Relaxed structures: Ti2Pt2NiCuAl2

A uniaxial stress strained Ti2Pt2NiCuAl2 along [001]. Positive strain is tensile. The atoms and the rest of the lattice relaxed, so that the only stress is the imposed one.

Ti2Pt2NiCuAl2 (P-4m2), relaxed in PBEsol (our DFT code):
{"group": "P-4m2", "cell": {"a": 4.291, "c": 6.054}, "sites": [["Al", "2g", 0, 0.5, 0.7508], ["Cu", "1c", 0.5, 0.5, 0.5], ["Ni", "1a", 0, 0, 0], ["Pt", "1b", 0.5, 0.5, 0], ["Pt", "1d", 0, 0, 0.5], ["Ti", "2g", 0, 0.5, 0.2448]]}

Ti2Pt2NiCuAl2 (P-4m2), relaxed in SG4 (VASP):
{"group": "P-4m2", "cell": {"a": 4.292, "c": 6.053}, "sites": [["Al", "2g", 0, 0.5, 0.7509], ["Cu", "1c", 0.5, 0.5, 0.5], ["Ni", "1a", 0, 0, 0], ["Pt", "1b", 0.5, 0.5, 0], ["Pt", "1d", 0, 0, 0.5], ["Ti", "2g", 0, 0.5, 0.2449]]}

Ti2Pt2NiCuAl2 (P-4m2), relaxed in HSEsol (our DFT code):
{"group": "P-4m2", "cell": {"a": 4.262, "c": 6.057}, "sites": [["Al", "2g", 0, 0.5, 0.7514], ["Cu", "1c", 0.5, 0.5, 0.5], ["Ni", "1a", 0, 0, 0], ["Pt", "1b", 0.5, 0.5, 0], ["Pt", "1d", 0, 0, 0.5], ["Ti", "2g", 0, 0.5, 0.2444]]}

Ti2Pt2NiCuAl2 (P-4m2), -1% uniaxial strain along [001], relaxed in PBEsol (our DFT code):
{"group": "P-4m2", "cell": {"a": 4.311, "c": 5.994}, "sites": [["Al", "2g", 0, 0.5, 0.7505], ["Cu", "1c", 0.5, 0.5, 0.5], ["Ni", "1a", 0, 0, 0], ["Pt", "1b", 0.5, 0.5, 0], ["Pt", "1d", 0, 0, 0.5], ["Ti", "2g", 0, 0.5, 0.2447]]}

Ti2Pt2NiCuAl2 (P-4m2), -1% uniaxial strain along [001], relaxed in SG4 (VASP):
{"group": "P-4m2", "cell": {"a": 4.312, "c": 5.992}, "sites": [["Al", "2g", 0, 0.5, 0.7506], ["Cu", "1c", 0.5, 0.5, 0.5], ["Ni", "1a", 0, 0, 0], ["Pt", "1b", 0.5, 0.5, 0], ["Pt", "1d", 0, 0, 0.5], ["Ti", "2g", 0, 0.5, 0.2448]]}

Ti2Pt2NiCuAl2 (P-4m2), -1% uniaxial strain along [001], relaxed in r2SCAN (our DFT code):
{"group": "P-4m2", "cell": {"a": 4.33, "c": 6.013}, "sites": [["Al", "2g", 0, 0.5, 0.7505], ["Cu", "1c", 0.5, 0.5, 0.5], ["Ni", "1a", 0, 0, 0], ["Pt", "1b", 0.5, 0.5, 0], ["Pt", "1d", 0, 0, 0.5], ["Ti", "2g", 0, 0.5, 0.2448]]}

Ti2Pt2NiCuAl2 (P-4m2), -1% uniaxial strain along [001], relaxed in HSE06 (our DFT code):
{"group": "P-4m2", "cell": {"a": 4.315, "c": 6.04}, "sites": [["Al", "2g", 0, 0.5, 0.7511], ["Cu", "1c", 0.5, 0.5, 0.5], ["Ni", "1a", 0, 0, 0], ["Pt", "1b", 0.5, 0.5, 0], ["Pt", "1d", 0, 0, 0.5], ["Ti", "2g", 0, 0.5, 0.244]]}

Ti2Pt2NiCuAl2 (P-4m2), -1% uniaxial strain along [001], relaxed in HSEsol (our DFT code):
{"group": "P-4m2", "cell": {"a": 4.283, "c": 5.995}, "sites": [["Al", "2g", 0, 0.5, 0.7511], ["Cu", "1c", 0.5, 0.5, 0.5], ["Ni", "1a", 0, 0, 0], ["Pt", "1b", 0.5, 0.5, 0], ["Pt", "1d", 0, 0, 0.5], ["Ti", "2g", 0, 0.5, 0.2442]]}

Ti2Pt2NiCuAl2 (P-4m2), -2% uniaxial strain along [001], relaxed in PBEsol (our DFT code):
{"group": "P-4m2", "cell": {"a": 4.332, "c": 5.933}, "sites": [["Al", "2g", 0, 0.5, 0.7502], ["Cu", "1c", 0.5, 0.5, 0.5], ["Ni", "1a", 0, 0, 0], ["Pt", "1b", 0.5, 0.5, 0], ["Pt", "1d", 0, 0, 0.5], ["Ti", "2g", 0, 0.5, 0.2445]]}

Ti2Pt2NiCuAl2 (P-4m2), -2% uniaxial strain along [001], relaxed in SG4 (VASP):
{"group": "P-4m2", "cell": {"a": 4.333, "c": 5.931}, "sites": [["Al", "2g", 0, 0.5, 0.7503], ["Cu", "1c", 0.5, 0.5, 0.5], ["Ni", "1a", 0, 0, 0], ["Pt", "1b", 0.5, 0.5, 0], ["Pt", "1d", 0, 0, 0.5], ["Ti", "2g", 0, 0.5, 0.2447]]}

Ti2Pt2NiCuAl2 (P-4m2), -2% uniaxial strain along [001], relaxed in r2SCAN (our DFT code):
{"group": "P-4m2", "cell": {"a": 4.35, "c": 5.952}, "sites": [["Al", "2g", 0, 0.5, 0.7502], ["Cu", "1c", 0.5, 0.5, 0.5], ["Ni", "1a", 0, 0, 0], ["Pt", "1b", 0.5, 0.5, 0], ["Pt", "1d", 0, 0, 0.5], ["Ti", "2g", 0, 0.5, 0.2446]]}

Ti2Pt2NiCuAl2 (P-4m2), -2% uniaxial strain along [001], relaxed in HSE06 (our DFT code):
{"group": "P-4m2", "cell": {"a": 4.336, "c": 5.979}, "sites": [["Al", "2g", 0, 0.5, 0.7507], ["Cu", "1c", 0.5, 0.5, 0.5], ["Ni", "1a", 0, 0, 0], ["Pt", "1b", 0.5, 0.5, 0], ["Pt", "1d", 0, 0, 0.5], ["Ti", "2g", 0, 0.5, 0.2437]]}

Ti2Pt2NiCuAl2 (P-4m2), -2% uniaxial strain along [001], relaxed in HSEsol (our DFT code):
{"group": "P-4m2", "cell": {"a": 4.304, "c": 5.934}, "sites": [["Al", "2g", 0, 0.5, 0.7507], ["Cu", "1c", 0.5, 0.5, 0.5], ["Ni", "1a", 0, 0, 0], ["Pt", "1b", 0.5, 0.5, 0], ["Pt", "1d", 0, 0, 0.5], ["Ti", "2g", 0, 0.5, 0.2439]]}

Ti2Pt2NiCuAl2 (P-4m2), -3% uniaxial strain along [001], relaxed in PBEsol (our DFT code):
{"group": "P-4m2", "cell": {"a": 4.353, "c": 5.873}, "sites": [["Al", "2g", 0, 0.5, 0.7499], ["Cu", "1c", 0.5, 0.5, 0.5], ["Ni", "1a", 0, 0, 0], ["Pt", "1b", 0.5, 0.5, 0], ["Pt", "1d", 0, 0, 0.5], ["Ti", "2g", 0, 0.5, 0.2444]]}

Ti2Pt2NiCuAl2 (P-4m2), -3% uniaxial strain along [001], relaxed in SG4 (VASP):
{"group": "P-4m2", "cell": {"a": 4.353, "c": 5.871}, "sites": [["Al", "2g", 0, 0.5, 0.7501], ["Cu", "1c", 0.5, 0.5, 0.5], ["Ni", "1a", 0, 0, 0], ["Pt", "1b", 0.5, 0.5, 0], ["Pt", "1d", 0, 0, 0.5], ["Ti", "2g", 0, 0.5, 0.2446]]}

Ti2Pt2NiCuAl2 (P-4m2), -3% uniaxial strain along [001], relaxed in r2SCAN (our DFT code):
{"group": "P-4m2", "cell": {"a": 4.37, "c": 5.891}, "sites": [["Al", "2g", 0, 0.5, 0.7499], ["Cu", "1c", 0.5, 0.5, 0.5], ["Ni", "1a", 0, 0, 0], ["Pt", "1b", 0.5, 0.5, 0], ["Pt", "1d", 0, 0, 0.5], ["Ti", "2g", 0, 0.5, 0.2445]]}

Ti2Pt2NiCuAl2 (P-4m2), -3% uniaxial strain along [001], relaxed in HSE06 (our DFT code):
{"group": "P-4m2", "cell": {"a": 4.358, "c": 5.918}, "sites": [["Al", "2g", 0, 0.5, 0.7503], ["Cu", "1c", 0.5, 0.5, 0.5], ["Ni", "1a", 0, 0, 0], ["Pt", "1b", 0.5, 0.5, 0], ["Pt", "1d", 0, 0, 0.5], ["Ti", "2g", 0, 0.5, 0.2434]]}

Ti2Pt2NiCuAl2 (P-4m2), -3% uniaxial strain along [001], relaxed in HSEsol (our DFT code):
{"group": "P-4m2", "cell": {"a": 4.325, "c": 5.874}, "sites": [["Al", "2g", 0, 0.5, 0.7503], ["Cu", "1c", 0.5, 0.5, 0.5], ["Ni", "1a", 0, 0, 0], ["Pt", "1b", 0.5, 0.5, 0], ["Pt", "1d", 0, 0, 0.5], ["Ti", "2g", 0, 0.5, 0.2436]]}

Ti2Pt2NiCuAl2 (P-4m2), -3% uniaxial strain along [001], other dimensions held, relaxed in PBEsol (our DFT code):
{"group": "P-4m2", "cell": {"a": 4.291, "c": 5.873}, "sites": [["Al", "2g", 0, 0.5, 0.7503], ["Cu", "1c", 0.5, 0.5, 0.5], ["Ni", "1a", 0, 0, 0], ["Pt", "1b", 0.5, 0.5, 0], ["Pt", "1d", 0, 0, 0.5], ["Ti", "2g", 0, 0.5, 0.2449]]}

Ti2Pt2NiCuAl2 (P-4m2), -3% uniaxial strain along [001], other dimensions held, relaxed in SG4 (VASP):
{"group": "P-4m2", "cell": {"a": 4.292, "c": 5.871}, "sites": [["Al", "2g", 0, 0.5, 0.7504], ["Cu", "1c", 0.5, 0.5, 0.5], ["Ni", "1a", 0, 0, 0], ["Pt", "1b", 0.5, 0.5, 0], ["Pt", "1d", 0, 0, 0.5], ["Ti", "2g", 0, 0.5, 0.245]]}

Ti2Pt2NiCuAl2 (P-4m2), -3% uniaxial strain along [001], other dimensions held, relaxed in r2SCAN (our DFT code):
{"group": "P-4m2", "cell": {"a": 4.31, "c": 5.891}, "sites": [["Al", "2g", 0, 0.5, 0.7503], ["Cu", "1c", 0.5, 0.5, 0.5], ["Ni", "1a", 0, 0, 0], ["Pt", "1b", 0.5, 0.5, 0], ["Pt", "1d", 0, 0, 0.5], ["Ti", "2g", 0, 0.5, 0.245]]}

Ti2Pt2NiCuAl2 (P-4m2), -3% uniaxial strain along [001], other dimensions held, relaxed in HSE06 (our DFT code):
{"group": "P-4m2", "cell": {"a": 4.295, "c": 5.918}, "sites": [["Al", "2g", 0, 0.5, 0.7507], ["Cu", "1c", 0.5, 0.5, 0.5], ["Ni", "1a", 0, 0, 0], ["Pt", "1b", 0.5, 0.5, 0], ["Pt", "1d", 0, 0, 0.5], ["Ti", "2g", 0, 0.5, 0.2442]]}

Ti2Pt2NiCuAl2 (P-4m2), -3% uniaxial strain along [001], other dimensions held, relaxed in HSEsol (our DFT code):
{"group": "P-4m2", "cell": {"a": 4.263, "c": 5.874}, "sites": [["Al", "2g", 0, 0.5, 0.7507], ["Cu", "1c", 0.5, 0.5, 0.5], ["Ni", "1a", 0, 0, 0], ["Pt", "1b", 0.5, 0.5, 0], ["Pt", "1d", 0, 0, 0.5], ["Ti", "2g", 0, 0.5, 0.2443]]}
